Computed properties of ZrTa3Si2C6 (P3m1)

This crystal was derived from TiMo3Si2C6 (P3m1; itself made from SiC by substitution) by replacing Mo by Ta, then replacing Ti by Zr.

Method
The geometry is from r2SCAN (VASP, 520 eV cutoff) under symmetry constraints. Single-point runs followed with the hybrid HSE06 (VASP). Values from PBEsol (VASP) and the machine-learned potential PET-OMAD-S follow a separate relaxation.

Computing times, on virtual CPUs of a shared Intel Xeon server
Method | k-points | One run
r2SCAN (VASP) | 10×10×2 | not given
r2SCAN (GPAW) | 10×10×2 | 7 min on 8 CPUs
PBEsol (VASP) | 10×10×2 | not given
MS-PBEl (VASP) | 10×10×2 | not given
HSE06 (VASP) | 10×10×2 | not given
HSEsol (VASP) | 10×10×2 | not given
PET-OMAD-S | n/a | under 1 s on 1 CPU
One run is the wall time to compute the 12-atom cell from scratch, at fixed geometry with those k-points, plus any analysis of its bands, orbitals and charges, which differs between methods. HSE06 (VASP) takes its exact exchange from every second k-point along each axis. HSEsol (VASP) takes its exact exchange from every second k-point along each axis.

The formation energy's elemental references include diamond-cubic C. HSE06 tends to make a metal's bands too wide and its moments too large, so a GGA is often nearer to measurement. The density of states is a broadened average over interpolated bands, and can be 20% or more from the value at the Fermi level itself. The k-mesh alone can make changes of about 3% in the density of states, so its trend here is hardly resolved.

Properties
Property | Method and value
Formation energy (eV/atom) | r2SCAN gives −0.112, PBEsol gives 0.035, PET-OMAD-S gives 0.025
Volume per atom (Å³) | r2SCAN gives 13.26, PBEsol gives 13.09, PET-OMAD-S gives 13.12
Bulk modulus (GPa) | PET-OMAD-S gives 197
Density of states within 0.4 eV of E_F (states/eV per atom) | r2SCAN gives 0.24, HSE06 gives 0.19, PBEsol gives 0.27

It has no band gap in r2SCAN, and the states at the Fermi level are mainly Ta d. It has none in HSE06 or HSEsol either.

Stability
At 0 K, PET-OMAD-S finds no imaginary vibration in a supercell of 48 atoms.

Structure
The crystal is trigonal (P3m1). Its primitive cell in extended XYZ format, in Å:
12
Lattice="3.3183 0 0 -1.6592 2.8738 0 0 0 16.6855" pbc="T T T"
C 0 0 14.746
C 0 0 6.133
C 0 1.916 11.896
C 1.659 0.958 3.666
C 1.659 0.958 9.002
C 0 1.916 0.474
Si 1.659 0.958 5.558
Si 0 0 16.631
Zr 0 1.916 2.77
Ta 0 1.916 13.94
Ta 1.659 0.958 11.11
Ta 0 0 8.295